Relaxed structures: SnSSe

Biaxial strain was applied to SnSSe in the (0001) plane. Positive strain is tensile. The atoms and the rest of the lattice relaxed, so that the only stress is the imposed one.

SnSSe (P3m1), -1.6% biaxial strain in the (0001) plane, relaxed in PBE+D3(BJ) (VASP):
{"group": "P3m1", "cell": {"a": 3.694, "c": 5.996}, "sites": [["S", "1a", 0, 0, 0.2555], ["Se", "1b", "1/3", "2/3", 0.7362], ["Sn", "1c", "2/3", "1/3", 0.0083]]}

SnSSe (P3m1), -0.8% biaxial strain in the (0001) plane, relaxed in PBE+D3(BJ) (VASP):
{"group": "P3m1", "cell": {"a": 3.724, "c": 5.955}, "sites": [["S", "1a", 0, 0, 0.2556], ["Se", "1b", "1/3", "2/3", 0.7361], ["Sn", "1c", "2/3", "1/3", 0.0083]]}

SnSSe (P3m1), +0.8% biaxial strain in the (0001) plane, relaxed in PBE+D3(BJ) (VASP):
{"group": "P3m1", "cell": {"a": 3.784, "c": 5.86}, "sites": [["S", "1a", 0, 0, 0.2563], ["Se", "1b", "1/3", "2/3", 0.7354], ["Sn", "1c", "2/3", "1/3", 0.0083]]}

SnSSe (P3m1), +1.6% biaxial strain in the (0001) plane, relaxed in PBE+D3(BJ) (VASP):
{"group": "P3m1", "cell": {"a": 3.814, "c": 5.807}, "sites": [["S", "1a", 0, 0, 0.2569], ["Se", "1b", "1/3", "2/3", 0.7347], ["Sn", "1c", "2/3", "1/3", 0.0083]]}

SnSSe (P3m1), +1.6% biaxial strain in the (0001) plane, other dimensions held, relaxed in PBE+D3(BJ) (VASP):
{"group": "P3m1", "cell": {"a": 3.814, "c": 5.909}, "sites": [["S", "1a", 0, 0, 0.253], ["Se", "1b", "1/3", "2/3", 0.7388], ["Sn", "1c", "2/3", "1/3", 0.0083]]}
